Relaxed structures: Tl3AsS3

In Tl3AsS3, every S atom was replaced by O or Se. Each began in the structure of Tl3AsS3, and the atoms and the lattice relaxed within its symmetry.

Tl3AsS3 (R3m), relaxed in TPSS (VASP):
{"group": "R3m", "cell": {"a": 9.684, "c": 7.025}, "sites": [["As", "3a", 0, 0, 0.4491], ["S", "9b", 0.0887, 0.5443, 0.9744], ["Tl", "9b", 0.0727, 0.5363, 0.5343]]}

Tl3AsO3 (R3m), unstable to distortion according to a learned potential, relaxed in TPSS (VASP):
{"group": "R3m", "cell": {"a": 8.831, "c": 6.619}, "sites": [["As", "3a", 0, 0, 0.4135], ["O", "9b", 0.105, 0.2099, 0.2864], ["Tl", "9b", 0.0652, 0.5326, 0.5674]]}

Tl3AsSe3 (R3m), held on the lattice of Tl3AsS3, relaxed in TPSS (VASP):
{"group": "R3m", "cell": {"a": 9.684, "c": 7.024}, "sites": [["As", "3a", 0, 0, 0.4643], ["Se", "9b", 0.076, 0.538, 0.976], ["Tl", "9b", 0.0821, 0.541, 0.5275]]}
